Computed properties of YSc6AlN8 (Cmmm)

This crystal was built from YSc6InN8 (Cmmm; itself made from YSc3N4 by substitution) by replacing In by Al.

How was it computed?
The geometry is from HSE06 (our DFT code, 420 eV cutoff) under symmetry constraints. Single-point runs followed with G0W0@HSE06 (VASP). Values from r2SCAN (our DFT code) follow a separate relaxation.

Computing times, on virtual CPUs of a shared AMD EPYC server
Method | k-points | One run
HSE06 (our DFT code) | 5×5×4 | 87 s on 2 CPUs
r2SCAN (our DFT code) | 5×5×4 | 48 s on 1 CPU
r2SCAN (our DFT code, second run) | 5×5×4 | 28 s on 1 CPU
G0W0@HSE06 (VASP) | 2×2×2 | not given
evGW0@r2SCAN (VASP) | 2×2×2 | not given
One run is the wall time to compute the 16-atom cell from scratch, at fixed geometry with those k-points, plus any analysis of its bands, orbitals and charges, which differs between methods.

The G0W0@HSE06 gap is rough, as its basis and k-mesh aren't fully converged.

Where are the atoms?
data_YSc6AlN8
_symmetry_space_group_name_H-M 'Cmmm'
_symmetry_Int_Tables_number 65
_cell_length_a 6.327
_cell_length_b 9.047
_cell_length_c 6.341
_cell_angle_alpha 90
_cell_angle_beta 90
_cell_angle_gamma 90
loop_
_atom_site_label
_atom_site_fract_x
_atom_site_fract_y
_atom_site_fract_z
N1 0.2617 0 0.2641
N2 0 0.2558 0
N3 0 0.2511 0.5
Sc1 0.25 0.25 0.2561
Sc2 0 0.5 0
Sc3 0 0 0.5
Y1 0 0 0
Al1 0 0.5 0.5

What is known of its stability?
At 0 K, PBEsol in our DFT code finds no imaginary vibration at the zone centre.

What does the calculation predict?
Property | HSE06 | G0W0@HSE06 | r2SCAN
Band gap (eV) | 1.11 | 1.23 | 0.51
Formation energy (eV/atom) | −1.891 | n/a | −1.994
Volume per atom (Å³) | 11.34 | n/a | 11.42
Harmonic-mean hole mass (m_e) | n/a | n/a | 0.37

In HSE06 the gap is direct. The self-consistent evGW0@r2SCAN in the program VASP gives a band gap of 1.08 eV. PBEsol in our DFT code disagrees on the band gap, giving 0.02 eV.